Relaxed structures: CaAl2Si2

In CaAl2Si2, every Ca atom was replaced by Sr, Y or Eu. Each began in the structure of CaAl2Si2, and the atoms and the lattice relaxed within its symmetry.

EuAl2Si2 (P-3m1), spin-polarized, relaxed in PBEsol (VASP):
{"group": "P-3m1", "cell": {"a": 4.161, "c": 6.856}, "sites": [["Al", "2d", "1/3", "2/3", 0.6361], ["Eu", "1a", 0, 0, 0], ["Si", "2d", "1/3", "2/3", 0.2604]]}

EuAl2Si2 (P-3m1), held on the lattice of CaAl2Si2, spin-polarized, relaxed in PBEsol (VASP):
{"group": "P-3m1", "cell": {"a": 4.129, "c": 6.985}, "sites": [["Al", "2d", "1/3", "2/3", 0.6328], ["Eu", "1a", 0, 0, 0], ["Si", "2d", "1/3", "2/3", 0.2618]]}
